Monoclinic Hf5TiMo2N8 from first principles

This crystal was modelled from Ti3MoN4 (R-3m; itself made from TiN by substitution) by replacing 83.3% of the Ti by Hf in an ordered pattern.

Method
r2SCAN: meta-GGA DFT (VASP), gave the structure
PBEsol: plane-wave DFT (VASP), relaxed for itself
PET-OMat-S: machine-learned potential, relaxed for itself
SOGGA: plane-wave DFT (VASP), relaxed for itself

Computing times, on virtual CPUs of a shared Intel Xeon server
Method | k-points | One run
r2SCAN (VASP) | 10×6×3 | 3.5 min on 6 CPUs
PBEsol (VASP) | 10×6×3 | 5.4 min on 2 CPUs
SOGGA (VASP) | 10×6×3 | 3 min on 4 CPUs
PET-OMat-S | n/a | under 1 s on 1 CPU
One run is the wall time to compute the 16-atom cell from scratch, at fixed geometry with those k-points, plus any analysis of its bands, orbitals and charges, which differs between methods.

A machine-learned potential finds that this structure, once disturbed, distorts and gains at least 10 meV per atom. SOGGA is a GGA for solids, which keeps the gradient expansion to second order. The density of states is a broadened average over interpolated bands, and can be 20% or more from the value at the Fermi level itself.

Structure
The crystal is monoclinic (P2/m). Its primitive cell in POSCAR format:
Hf5TiMo2N8
1.0
3.1523 0 0
0 -5.4778 0.0032
0 1.8318 -10.1638
N Hf Ti Mo
8 5 1 2
Direct
0.5 0.1223 0.8732
0 0.6265 0.8734
0.5 0.8777 0.1268
0 0.3735 0.1266
0 0.1229 0.3716
0.5 0.625 0.3721
0 0.8771 0.6284
0.5 0.375 0.6279
0 0.2547 0.7566
0.5 0.7473 0.7505
0 0.7453 0.2434
0.5 0.2527 0.2495
0.5 0 0.5
0 0.5 0.5
0 0 0
0.5 0.5 0

Properties
Property | r2SCAN | PBEsol | PET-OMat-S | SOGGA
Formation energy (eV/atom) | −1.556 | −1.560 | −1.408 | −1.563
Volume per atom (Å³) | 10.97 | 10.74 | 11.07 | 10.67
Bulk modulus (GPa) | n/a | n/a | 270 | n/a
Density of states within 0.4 eV of E_F (states/eV per atom) | 0.42 | 0.43 | n/a | 0.42

It has no band gap in r2SCAN, and the states at the Fermi level are mainly Mo d, Hf d and Ti d.

Stability
At 0 K, PET-OMat-S finds it unstable, with imaginary vibration at the zone centre (down to 125i cm⁻¹).